Relaxed structures from a DFT study of Mn on C's site in C (Fd-3m)

They can include metastable forms and reference structures, such as a clean host or a free molecule. Learned potentials proposed many of the starting structures, and made any amorphous part.

A periodic cell (C279Mn, charge +1, atomic moments summing to 1.9 μB), relaxed in r2SCAN:
280
Lattice="0 -7.1195 10.6792 -7.1195 -10.6792 0 10.6792 0 -7.1195" pbc="T T T"
Mn 4.004 -10.235 -6.675
C 9.314 -1.364 -6.68
C 4.894 -7.551 -5.785
C 6.675 -5.78 -5.784
C 8.452 -4.007 -5.784
C 8.441 -0.444 -5.785
C 2.985 -9.214 -5.656
C 2.195 -10.229 -4.865
C 3.999 -8.424 -4.865
C 5.784 -6.669 -4.893
C 7.564 -4.894 -4.893
C 5.782 -3.115 -4.894
C 9.343 -3.118 -4.893
C 7.56 -1.336 -4.894
C 3.114 -11.124 -3.993
C 1.31 -9.339 -3.98
C 4.893 -9.344 -3.993
C 6.673 -7.564 -4.005
C 3.109 -7.539 -3.98
C 4.894 -5.779 -4.002
C 6.673 -4.003 -4.004
C 4.893 -2.225 -4.004
C 8.454 -2.224 -4.005
C 6.67 -0.445 -4.003
C 2.223 -12.015 -3.111
C 0.434 -10.235 -3.103
C 4.004 -10.233 -3.109
C 5.784 -8.452 -3.112
C 2.219 -8.449 -3.102
C 0.443 -6.672 -3.112
C 4.004 -6.663 -3.103
C 7.563 -6.674 -3.116
C 2.224 -4.892 -3.114
C 5.784 -4.892 -3.114
C 4.004 -3.114 -3.114
C 7.564 -3.114 -3.115
C 5.784 -1.336 -3.115
C 3.114 -12.906 -2.222
C -2.222 -11.124 -2.226
C 1.332 -11.125 -2.22
C 4.894 -11.124 -2.221
C -0.45 -9.343 -2.219
C 3.112 -9.343 -2.219
C 1.331 -7.56 -2.219
C 4.893 -7.561 -2.221
C -0.445 -5.783 -2.224
C 3.113 -5.779 -2.219
C 6.673 -5.784 -2.227
C 1.335 -4.007 -2.226
C 4.894 -4.002 -2.224
C 8.453 -4.005 -2.226
C 3.114 -2.224 -2.224
C 6.675 -2.225 -2.225
C 2.222 -13.794 -1.336
C 0.444 -12.015 -1.333
C 4.004 -12.013 -1.335
C -1.335 -10.234 -1.333
C 2.222 -10.234 -1.332
C 5.784 -10.233 -1.334
C 0.443 -8.453 -1.331
C 4.002 -8.453 -1.333
C 7.563 -8.454 -1.337
C -3.104 -8.45 -1.339
C -1.333 -6.673 -1.335
C 2.224 -6.672 -1.331
C 5.782 -6.673 -1.336
C 0.446 -4.896 -1.335
C 4.005 -4.894 -1.333
C 7.563 -4.894 -1.337
C 2.226 -3.118 -1.335
C 5.786 -3.115 -1.335
C 4.008 -1.336 -1.336
C 6.668 -7.565 -0.45
C 8.451 -5.784 -0.45
C 3.113 -14.682 -0.449
C 1.334 -12.904 -0.444
C 4.894 -12.899 -0.45
C -3.993 -11.124 -0.445
C -0.445 -11.124 -0.443
C 3.113 -11.122 -0.445
C -2.221 -9.343 -0.444
C 1.333 -9.343 -0.443
C 4.892 -9.344 -0.445
C -0.445 -7.563 -0.443
C 3.113 -7.564 -0.443
C -3.981 -7.539 -0.45
C -2.22 -5.78 -0.446
C 1.334 -5.784 -0.443
C 4.893 -5.785 -0.444
C -0.446 -4.009 -0.445
C 3.117 -4.008 -0.444
C 6.675 -4.005 -0.445
C 1.335 -2.237 -0.444
C 4.899 -2.227 -0.445
C 0.445 -13.795 0.445
C 4.003 -13.783 0.434
C -1.333 -12.015 0.446
C 2.223 -12.012 0.444
C 5.784 -12.011 0.443
C -3.109 -10.234 0.445
C 0.445 -10.234 0.446
C 4.002 -10.233 0.445
C -1.333 -8.452 0.447
C 2.223 -8.454 0.446
C 5.78 -8.455 0.443
C -4.866 -8.425 0.44
C -3.104 -6.663 0.445
C 0.445 -6.675 0.447
C 4.004 -6.675 0.445
C 7.552 -6.674 0.433
C -1.334 -4.895 0.446
C 2.226 -4.897 0.447
C 5.785 -4.896 0.444
C 9.342 -4.894 0.441
C 0.445 -3.121 0.445
C 4.016 -3.126 0.446
C 2.254 -1.364 0.451
C 1.334 -14.684 1.335
C -3.979 -12.929 1.341
C -0.444 -12.904 1.335
C 3.113 -12.899 1.332
C -2.22 -11.124 1.336
C 1.334 -11.123 1.335
C 4.892 -11.123 1.334
C -3.993 -9.344 1.335
C -0.444 -9.344 1.336
C 3.113 -9.344 1.335
C 6.667 -9.347 1.331
C -2.221 -7.562 1.336
C 1.335 -7.564 1.336
C 4.892 -7.565 1.334
C 8.429 -7.569 1.309
C -0.444 -5.785 1.336
C 3.115 -5.787 1.336
C 6.67 -5.785 1.332
C 10.234 -5.785 1.323
C 1.336 -4.01 1.336
C 4.899 -4.01 1.336
C -0.445 -2.236 1.335
C -5.654 -11.254 1.465
C 4.009 -15.545 2.195
C -1.333 -13.795 2.225
C 2.223 -13.79 2.223
C -3.103 -12.018 2.229
C 0.444 -12.012 2.224
C 4.002 -12.011 2.223
C -1.333 -10.233 2.226
C 2.224 -10.234 2.225
C 5.78 -10.235 2.223
C -3.112 -8.452 2.227
C 0.445 -8.454 2.225
C 4.003 -8.455 2.224
C 7.552 -8.459 2.22
C -1.334 -6.673 2.226
C 2.225 -6.676 2.226
C 5.782 -6.676 2.223
C 9.314 -6.68 2.195
C 0.445 -4.897 2.227
C 4.006 -4.899 2.226
C 7.561 -4.894 2.223
C 2.229 -3.127 2.23
C -6.669 -12.044 2.254
C -4.865 -10.239 2.254
C 1.322 -16.465 3.115
C -0.448 -14.683 3.114
C 3.114 -14.671 3.114
C -5.78 -12.929 3.14
C -2.221 -12.907 3.118
C 1.332 -12.899 3.113
C 4.893 -12.899 3.113
C -3.98 -11.129 3.14
C -0.444 -11.123 3.115
C 3.113 -11.122 3.115
C 6.668 -11.128 3.113
C 8.428 -9.369 3.11
C -2.221 -9.344 3.117
C 1.335 -9.343 3.114
C 4.892 -9.345 3.114
C -0.445 -7.564 3.115
C 3.114 -7.565 3.114
C 6.668 -7.566 3.113
C -2.226 -5.785 3.115
C 1.335 -5.787 3.116
C 4.894 -5.787 3.115
C -0.446 -4.009 3.117
C 3.118 -4.011 3.118
C -1.336 -15.574 4.003
C 2.195 -15.544 4.009
C -3.113 -13.796 4.006
C 0.433 -13.782 4.004
C 4.003 -13.787 4.004
C -4.89 -12.018 4.016
C -1.334 -12.013 4.005
C 2.222 -12.011 4.004
C 5.782 -12.014 4.004
C -3.104 -10.234 4.015
C 0.445 -10.233 4.004
C 4.003 -10.234 4.005
C 7.552 -10.245 4.005
C -1.334 -8.454 4.005
C 2.224 -8.455 4.004
C 5.781 -8.456 4.004
C 0.444 -6.675 4.004
C 4.004 -6.676 4.004
C 7.558 -6.675 4.004
C -1.336 -4.897 4.005
C 2.225 -4.899 4.006
C 0.444 -3.127 4.016
C -0.45 -16.463 4.894
C -2.225 -14.685 4.894
C 1.31 -14.659 4.899
C -4.002 -12.907 4.899
C -0.45 -12.899 4.895
C 3.113 -12.898 4.895
C -2.22 -11.125 4.899
C 1.334 -11.122 4.893
C 4.892 -11.123 4.895
C -4.004 -9.344 4.897
C -0.445 -9.344 4.893
C 3.114 -9.344 4.894
C 6.669 -9.347 4.895
C -2.226 -7.564 4.892
C 1.334 -7.565 4.893
C 4.894 -7.565 4.893
C -0.446 -5.786 4.894
C 3.115 -5.786 4.894
C 1.335 -4.01 4.899
C -3.114 -15.574 5.782
C 0.433 -15.569 5.789
C -4.894 -13.794 5.785
C -1.337 -13.793 5.785
C 2.22 -13.782 5.789
C -3.114 -12.014 5.787
C 0.444 -12.012 5.783
C 4.003 -12.011 5.786
C -1.334 -10.235 5.783
C 2.225 -10.234 5.783
C 0.445 -8.456 5.782
C 4.005 -8.455 5.782
C -1.337 -6.675 5.782
C 2.226 -6.676 5.782
C 5.784 -6.675 5.783
C 0.444 -4.897 5.784
C -2.221 -16.463 6.669
C -4.002 -14.682 6.671
C -0.449 -14.68 6.677
C -2.225 -12.903 6.673
C 1.331 -12.899 6.677
C -4.007 -11.124 6.673
C -0.446 -11.128 6.669
C 3.114 -11.122 6.675
C -2.229 -9.347 6.67
C 1.335 -9.346 6.67
C -0.447 -7.565 6.669
C 3.117 -7.565 6.67
C 1.335 -5.785 6.67
C -3.104 -17.354 7.554
C -4.891 -15.57 7.553
C -1.335 -15.572 7.565
C -3.113 -13.792 7.562
C -1.336 -12.016 7.563
C -3.118 -10.236 7.562
C 0.445 -10.245 7.553
C -1.34 -8.459 7.552
C 2.226 -8.456 7.56
C 0.445 -6.675 7.558
C -3.981 -16.459 8.43
C -5.781 -14.659 8.429
C -0.451 -9.369 8.429
C 1.334 -7.564 8.442
C -2.221 -14.68 8.452
C -4.003 -12.9 8.45
C -2.228 -11.128 8.451
C -4.866 -17.348 9.316
C -4.892 -13.783 9.339
C -3.116 -12.014 9.342
C -1.34 -10.246 9.34
C 0.44 -8.484 9.315
C -5.656 -16.334 10.105
C -0.576 -7.695 10.104

A periodic cell (C279Mn, charge -1), relaxed in r2SCAN:
280
Lattice="0 -7.1195 10.6792 -7.1195 -10.6792 0 10.6792 0 -7.1195" pbc="T T T"
Mn 4.003 -10.234 -6.673
C 9.314 -1.366 -6.69
C 4.892 -7.559 -5.786
C 6.675 -5.781 -5.784
C 8.453 -4.006 -5.783
C 8.45 -0.444 -5.786
C 2.996 -9.227 -5.667
C 2.194 -10.219 -4.864
C 3.988 -8.423 -4.865
C 5.782 -6.672 -4.896
C 7.564 -4.894 -4.894
C 5.783 -3.115 -4.894
C 9.346 -3.116 -4.895
C 7.563 -1.334 -4.896
C 3.115 -11.122 -4
C 1.309 -9.346 -3.979
C 4.892 -9.344 -4.002
C 6.671 -7.565 -4.006
C 3.115 -7.538 -3.98
C 4.894 -5.779 -4.002
C 6.675 -4.003 -4.004
C 4.894 -2.225 -4.004
C 8.456 -2.223 -4.006
C 6.672 -0.446 -4.003
C 2.226 -12.012 -3.113
C 0.43 -10.232 -3.1
C 4.004 -10.232 -3.115
C 5.781 -8.454 -3.115
C 2.218 -8.448 -3.105
C 0.444 -6.672 -3.114
C 4 -6.659 -3.101
C 7.562 -6.675 -3.116
C 2.224 -4.892 -3.112
C 5.784 -4.892 -3.115
C 4.004 -3.113 -3.113
C 7.566 -3.113 -3.116
C 5.785 -1.335 -3.114
C 3.114 -12.906 -2.223
C -2.222 -11.124 -2.226
C 1.332 -11.124 -2.221
C 4.894 -11.122 -2.226
C -0.453 -9.343 -2.216
C 3.112 -9.342 -2.223
C 1.332 -7.561 -2.219
C 4.891 -7.561 -2.224
C -0.444 -5.783 -2.224
C 3.115 -5.775 -2.216
C 6.673 -5.784 -2.227
C 1.336 -4.005 -2.225
C 4.895 -4.002 -2.223
C 8.454 -4.004 -2.226
C 3.114 -2.223 -2.222
C 6.676 -2.225 -2.225
C 2.225 -13.794 -1.335
C 0.445 -12.014 -1.333
C 4.005 -12.009 -1.339
C -1.338 -10.233 -1.329
C 2.223 -10.233 -1.333
C 5.783 -10.233 -1.335
C 0.442 -8.452 -1.33
C 4.002 -8.453 -1.334
C 7.561 -8.455 -1.338
C -3.106 -8.449 -1.338
C -1.332 -6.671 -1.334
C 2.224 -6.671 -1.33
C 5.78 -6.674 -1.339
C 0.446 -4.894 -1.333
C 4.005 -4.89 -1.33
C 7.565 -4.895 -1.337
C 2.225 -3.115 -1.331
C 5.787 -3.114 -1.334
C 4.007 -1.333 -1.332
C 4.894 -12.896 -0.454
C 6.666 -7.564 -0.454
C 3.114 -14.683 -0.448
C 1.334 -12.905 -0.444
C -4 -11.122 -0.443
C -0.445 -11.124 -0.443
C 3.112 -11.123 -0.446
C -2.225 -9.342 -0.442
C 1.333 -9.343 -0.443
C 4.891 -9.343 -0.446
C -0.445 -7.562 -0.442
C 3.113 -7.563 -0.443
C -3.98 -7.538 -0.443
C -2.217 -5.776 -0.444
C 1.335 -5.783 -0.442
C 4.894 -5.784 -0.444
C 8.452 -5.785 -0.45
C -0.443 -4.003 -0.445
C 3.118 -4.005 -0.441
C 6.676 -4.006 -0.445
C 1.335 -2.228 -0.442
C 4.899 -2.227 -0.444
C 0.447 -13.796 0.446
C 4.007 -13.78 0.43
C -1.333 -12.014 0.447
C 2.223 -12.013 0.444
C 5.784 -12.011 0.442
C -3.114 -10.233 0.448
C 0.444 -10.233 0.446
C 4.002 -10.234 0.443
C -1.334 -8.452 0.447
C 2.224 -8.454 0.446
C 5.78 -8.456 0.442
C -4.865 -8.424 0.43
C -3.101 -6.659 0.443
C 0.445 -6.672 0.448
C 4.004 -6.675 0.446
C 7.551 -6.679 0.43
C -1.33 -4.891 0.446
C 2.226 -4.895 0.448
C 5.789 -4.9 0.445
C 9.346 -4.897 0.443
C 0.447 -3.114 0.446
C 4.02 -3.128 0.45
C 2.256 -1.363 0.462
C 1.337 -14.687 1.336
C -3.978 -12.929 1.335
C -0.444 -12.905 1.335
C 3.113 -12.901 1.331
C -2.222 -11.124 1.337
C 1.334 -11.122 1.334
C 4.891 -11.124 1.333
C -4.001 -9.344 1.335
C -0.445 -9.342 1.336
C 3.114 -9.344 1.334
C 6.668 -9.347 1.332
C -2.222 -7.56 1.336
C 1.335 -7.563 1.336
C 4.893 -7.565 1.334
C 8.429 -7.564 1.309
C -0.444 -5.783 1.337
C 3.116 -5.785 1.337
C 6.674 -5.788 1.331
C 10.235 -5.787 1.33
C 1.337 -4.006 1.338
C 4.904 -4.013 1.335
C -0.443 -2.229 1.335
C -5.667 -11.24 1.453
C 4.02 -15.544 2.194
C -1.332 -13.797 2.226
C 2.225 -13.793 2.225
C -3.105 -12.018 2.231
C 0.445 -12.012 2.224
C 4.002 -12.014 2.223
C -1.334 -10.233 2.226
C 2.224 -10.233 2.224
C 5.78 -10.237 2.223
C -3.114 -8.454 2.224
C 0.446 -8.453 2.226
C 4.004 -8.455 2.224
C 7.555 -8.461 2.219
C -1.334 -6.674 2.227
C 2.225 -6.675 2.226
C 5.784 -6.677 2.224
C 9.315 -6.691 2.194
C 0.447 -4.896 2.227
C 4.008 -4.899 2.226
C 7.564 -4.898 2.225
C 2.231 -3.124 2.232
C -6.659 -12.044 2.256
C -4.865 -10.248 2.255
C 1.331 -16.466 3.115
C -0.446 -14.684 3.114
C 3.115 -14.68 3.115
C -5.786 -12.93 3.141
C -2.22 -12.905 3.116
C 1.332 -12.901 3.113
C 4.892 -12.904 3.113
C -3.98 -11.121 3.14
C -0.445 -11.122 3.115
C 3.113 -11.123 3.113
C 6.665 -11.132 3.114
C 8.428 -9.37 3.117
C -2.222 -9.342 3.118
C 1.335 -9.344 3.115
C 4.893 -9.346 3.114
C -0.443 -7.563 3.116
C 3.115 -7.565 3.115
C 6.673 -7.567 3.113
C -2.226 -5.785 3.116
C 1.336 -5.786 3.117
C 4.896 -5.787 3.114
C -0.445 -4.008 3.118
C 3.118 -4.01 3.118
C -1.334 -15.575 4.004
C 2.195 -15.544 4.019
C -3.112 -13.795 4.005
C 0.431 -13.781 4.005
C 4.002 -13.794 4.004
C -4.89 -12.018 4.014
C -1.336 -12.011 4.007
C 2.224 -12.013 4.003
C 5.779 -12.017 4.004
C -3.102 -10.235 4.018
C 0.445 -10.234 4.005
C 4.003 -10.235 4.003
C 7.549 -10.249 4.002
C -1.333 -8.454 4.005
C 2.226 -8.455 4.004
C 5.783 -8.456 4.003
C 0.447 -6.675 4.006
C 4.007 -6.677 4.005
C 7.565 -6.676 4.003
C -1.335 -4.896 4.005
C 2.227 -4.899 4.008
C 0.448 -3.13 4.02
C -0.444 -16.464 4.893
C -2.224 -14.684 4.893
C 1.31 -14.659 4.892
C -4.002 -12.905 4.898
C -0.451 -12.898 4.892
C 3.112 -12.901 4.895
C -2.219 -11.122 4.901
C 1.335 -11.124 4.893
C 4.893 -11.124 4.895
C -4.005 -9.343 4.896
C -0.444 -9.344 4.894
C 3.115 -9.345 4.893
C 6.67 -9.347 4.895
C -2.226 -7.564 4.893
C 1.337 -7.565 4.894
C 4.896 -7.567 4.894
C -0.445 -5.786 4.895
C 3.117 -5.787 4.895
C 1.335 -4.014 4.903
C -3.111 -15.574 5.782
C 0.436 -15.569 5.789
C -4.892 -13.794 5.785
C -1.338 -13.792 5.785
C 2.219 -13.784 5.789
C -3.113 -12.014 5.787
C 0.443 -12.015 5.781
C 4.003 -12.012 5.785
C -1.332 -10.236 5.785
C 2.225 -10.234 5.783
C 0.446 -8.455 5.783
C 4.005 -8.456 5.783
C -1.335 -6.676 5.783
C 2.227 -6.676 5.784
C 5.788 -6.675 5.78
C 0.446 -4.9 5.788
C -2.216 -16.464 6.667
C -4.002 -14.683 6.671
C -0.448 -14.681 6.676
C -2.226 -12.905 6.675
C 1.333 -12.899 6.676
C -4.006 -11.122 6.673
C -0.443 -11.13 6.669
C 3.114 -11.122 6.676
C -2.226 -9.345 6.67
C 1.336 -9.347 6.671
C -0.446 -7.566 6.672
C 3.118 -7.565 6.672
C 1.336 -5.787 6.675
C -3.1 -17.352 7.551
C -4.889 -15.57 7.556
C -1.335 -15.571 7.565
C -3.115 -13.794 7.564
C -1.335 -12.017 7.563
C -3.116 -10.235 7.562
C 0.444 -10.247 7.552
C -1.339 -8.46 7.555
C 2.225 -8.454 7.564
C 0.446 -6.677 7.565
C -3.979 -16.466 8.43
C -5.787 -14.659 8.428
C -0.442 -9.37 8.429
C -2.221 -14.681 8.454
C -4.005 -12.9 8.451
C -2.226 -11.127 8.452
C 1.335 -7.564 8.451
C -4.864 -17.339 9.315
C -4.891 -13.785 9.339
C -3.115 -12.014 9.342
C -1.339 -10.243 9.339
C 0.43 -8.484 9.315
C -5.668 -16.347 10.118
C -0.562 -7.682 10.117

A periodic cell (C279Mn, atomic moments summing to 1 μB), relaxed in r2SCAN:
280
Lattice="0 -7.1195 10.6792 -7.1195 -10.6792 0 10.6792 0 -7.1195" pbc="T T T"
Mn 4.003 -10.235 -6.674
C 9.308 -1.367 -6.686
C 4.895 -7.558 -5.788
C 6.676 -5.782 -5.785
C 8.452 -4.007 -5.784
C 8.441 -0.446 -5.785
C 2.985 -9.225 -5.666
C 2.187 -10.223 -4.864
C 3.995 -8.43 -4.872
C 5.784 -6.672 -4.895
C 7.564 -4.894 -4.894
C 5.782 -3.116 -4.895
C 9.344 -3.116 -4.895
C 7.559 -1.336 -4.895
C 3.113 -11.121 -3.999
C 1.305 -9.343 -3.979
C 4.894 -9.346 -4
C 6.673 -7.565 -4.006
C 3.112 -7.542 -3.984
C 4.894 -5.781 -4.004
C 6.674 -4.004 -4.005
C 4.893 -2.226 -4.004
C 8.454 -2.224 -4.006
C 6.67 -0.446 -4.003
C 2.224 -12.014 -3.113
C 0.43 -10.233 -3.101
C 4.004 -10.233 -3.113
C 5.783 -8.454 -3.114
C 2.218 -8.449 -3.106
C 0.444 -6.672 -3.114
C 4.002 -6.662 -3.105
C 7.563 -6.675 -3.116
C 2.224 -4.892 -3.113
C 5.784 -4.893 -3.115
C 4.004 -3.114 -3.114
C 7.565 -3.114 -3.116
C 5.784 -1.337 -3.115
C 3.114 -12.905 -2.223
C -2.221 -11.124 -2.227
C 1.331 -11.124 -2.221
C 4.895 -11.123 -2.224
C -0.452 -9.343 -2.217
C 3.111 -9.342 -2.223
C 1.332 -7.561 -2.22
C 4.891 -7.562 -2.225
C -0.444 -5.782 -2.224
C 3.114 -5.778 -2.218
C 6.673 -5.784 -2.227
C 1.336 -4.005 -2.225
C 4.895 -4.004 -2.224
C 8.454 -4.004 -2.227
C 3.115 -2.224 -2.223
C 6.676 -2.225 -2.225
C 2.224 -13.795 -1.335
C 0.445 -12.015 -1.334
C 4.004 -12.011 -1.337
C -1.336 -10.234 -1.331
C 2.223 -10.233 -1.333
C 5.784 -10.233 -1.335
C 0.443 -8.452 -1.331
C 4.002 -8.454 -1.335
C 7.562 -8.455 -1.338
C -3.103 -8.448 -1.339
C -1.331 -6.671 -1.335
C 2.224 -6.672 -1.332
C 5.78 -6.675 -1.339
C 0.446 -4.894 -1.334
C 4.005 -4.892 -1.332
C 7.564 -4.895 -1.338
C 2.226 -3.115 -1.333
C 5.787 -3.115 -1.335
C 4.01 -1.335 -1.335
C 4.894 -12.898 -0.451
C 6.665 -7.565 -0.454
C 8.451 -5.786 -0.45
C 3.115 -14.683 -0.448
C 1.334 -12.905 -0.445
C -3.991 -11.124 -0.444
C -0.444 -11.124 -0.444
C 3.113 -11.124 -0.446
C -2.221 -9.342 -0.444
C 1.334 -9.343 -0.444
C 4.891 -9.344 -0.446
C -0.444 -7.562 -0.443
C 3.113 -7.563 -0.444
C -3.977 -7.538 -0.446
C -2.217 -5.776 -0.445
C 1.335 -5.783 -0.443
C 4.893 -5.785 -0.446
C -0.444 -4.004 -0.445
C 3.118 -4.006 -0.443
C 6.676 -4.006 -0.446
C 1.337 -2.229 -0.441
C 4.901 -2.228 -0.444
C 0.446 -13.796 0.445
C 4.006 -13.784 0.434
C -1.331 -12.015 0.446
C 2.223 -12.014 0.444
C 5.784 -12.012 0.442
C -3.107 -10.234 0.447
C 0.445 -10.233 0.446
C 4.002 -10.235 0.443
C -1.332 -8.452 0.447
C 2.224 -8.454 0.446
C 5.779 -8.456 0.441
C -4.859 -8.423 0.434
C -3.1 -6.66 0.443
C 0.446 -6.672 0.447
C 4.003 -6.675 0.445
C 7.55 -6.678 0.43
C -1.331 -4.891 0.445
C 2.226 -4.895 0.447
C 5.787 -4.899 0.444
C 9.344 -4.896 0.442
C 0.447 -3.115 0.446
C 4.02 -3.128 0.448
C 2.262 -1.364 0.458
C 1.335 -14.686 1.335
C -3.975 -12.929 1.337
C -0.443 -12.905 1.335
C 3.113 -12.902 1.332
C -2.218 -11.125 1.337
C 1.334 -11.123 1.334
C 4.891 -11.125 1.333
C -3.992 -9.343 1.336
C -0.443 -9.342 1.336
C 3.113 -9.344 1.334
C 6.666 -9.348 1.331
C -2.22 -7.56 1.336
C 1.335 -7.563 1.335
C 4.891 -7.566 1.333
C 8.425 -7.567 1.308
C -0.444 -5.783 1.336
C 3.115 -5.785 1.335
C 6.671 -5.788 1.33
C 10.233 -5.788 1.328
C 1.337 -4.006 1.337
C 4.902 -4.013 1.334
C -0.446 -2.231 1.332
C -5.655 -11.243 1.455
C 4.013 -15.551 2.201
C -1.332 -13.797 2.225
C 2.224 -13.793 2.224
C -6.666 -12.037 2.249
C -3.102 -12.019 2.23
C 0.445 -12.013 2.224
C 4.003 -12.014 2.223
C -1.331 -10.233 2.226
C 2.224 -10.234 2.224
C 5.779 -10.238 2.223
C -3.109 -8.453 2.226
C 0.447 -8.454 2.226
C 4.003 -8.456 2.224
C 7.551 -8.461 2.218
C -1.333 -6.673 2.226
C 2.225 -6.675 2.225
C 5.781 -6.677 2.222
C 9.308 -6.687 2.193
C 0.446 -4.896 2.226
C 4.007 -4.899 2.225
C 7.56 -4.896 2.223
C 2.232 -3.124 2.23
C -4.858 -10.245 2.256
C 1.322 -16.465 3.113
C -0.448 -14.683 3.114
C 3.112 -14.679 3.117
C -5.783 -12.926 3.136
C -2.219 -12.906 3.117
C 1.332 -12.901 3.114
C 4.892 -12.904 3.113
C -3.976 -11.124 3.14
C -0.444 -11.123 3.115
C 3.113 -11.124 3.113
C 6.665 -11.132 3.114
C 8.425 -9.37 3.113
C -2.219 -9.343 3.118
C 1.335 -9.344 3.115
C 4.891 -9.346 3.113
C -0.443 -7.563 3.115
C 3.115 -7.565 3.114
C 6.668 -7.568 3.112
C -2.225 -5.785 3.115
C 1.336 -5.786 3.116
C 4.894 -5.787 3.114
C -0.445 -4.007 3.117
C 3.118 -4.01 3.117
C -1.337 -15.575 4.003
C 2.188 -15.544 4.015
C -3.113 -13.795 4.005
C 0.431 -13.782 4.005
C 4.003 -13.793 4.004
C -4.889 -12.018 4.013
C -1.334 -12.011 4.007
C 2.224 -12.013 4.004
C 5.78 -12.017 4.004
C -3.101 -10.234 4.018
C 0.446 -10.234 4.005
C 4.003 -10.236 4.003
C 7.549 -10.249 4.003
C -1.332 -8.453 4.005
C 2.226 -8.455 4.004
C 5.781 -8.457 4.003
C 0.447 -6.675 4.005
C 4.005 -6.677 4.004
C 7.557 -6.676 4.003
C -1.335 -4.896 4.005
C 2.227 -4.898 4.007
C 0.446 -3.126 4.016
C -0.449 -16.463 4.893
C -2.225 -14.684 4.893
C 1.307 -14.659 4.895
C -4.002 -12.905 4.898
C -0.451 -12.899 4.893
C 3.112 -12.901 4.895
C -2.219 -11.123 4.901
C 1.335 -11.124 4.894
C 4.892 -11.125 4.895
C -4.004 -9.344 4.896
C -0.443 -9.344 4.894
C 3.115 -9.345 4.893
C 6.668 -9.348 4.894
C -2.226 -7.565 4.893
C 1.336 -7.565 4.894
C 4.894 -7.566 4.893
C -0.445 -5.786 4.894
C 3.116 -5.787 4.894
C 1.336 -4.011 4.9
C -3.112 -15.574 5.781
C 0.433 -15.569 5.789
C -4.893 -13.794 5.784
C -1.338 -13.792 5.784
C 2.219 -13.785 5.788
C -3.113 -12.014 5.787
C 0.443 -12.014 5.782
C 4.003 -12.013 5.785
C -1.332 -10.236 5.785
C 2.225 -10.234 5.783
C 0.446 -8.455 5.783
C 4.005 -8.456 5.783
C -1.336 -6.675 5.782
C 2.226 -6.676 5.783
C 5.785 -6.675 5.781
C 0.445 -4.898 5.786
C -2.218 -16.463 6.667
C -4.002 -14.683 6.67
C -0.449 -14.68 6.676
C -2.225 -12.904 6.675
C 1.333 -12.899 6.677
C -4.006 -11.123 6.673
C -0.444 -11.129 6.67
C 3.114 -11.123 6.676
C -2.227 -9.346 6.67
C 1.336 -9.346 6.672
C -0.446 -7.566 6.671
C 3.118 -7.565 6.671
C 1.336 -5.786 6.673
C -3.1 -17.353 7.551
C -4.889 -15.571 7.555
C -1.335 -15.571 7.565
C -3.114 -13.793 7.564
C -1.335 -12.016 7.563
C -3.117 -10.235 7.562
C 0.445 -10.244 7.555
C -1.34 -8.459 7.555
C 2.226 -8.454 7.563
C 0.445 -6.676 7.562
C -3.976 -16.463 8.429
C -5.784 -14.663 8.432
C -0.446 -9.365 8.433
C 1.337 -7.562 8.449
C -2.22 -14.68 8.453
C -4.004 -12.9 8.451
C -2.227 -11.127 8.451
C -4.858 -17.342 9.314
C -4.891 -13.786 9.34
C -3.115 -12.014 9.342
C -1.34 -10.243 9.34
C 0.437 -8.477 9.321
C -5.657 -16.345 10.116
C -0.574 -7.684 10.115
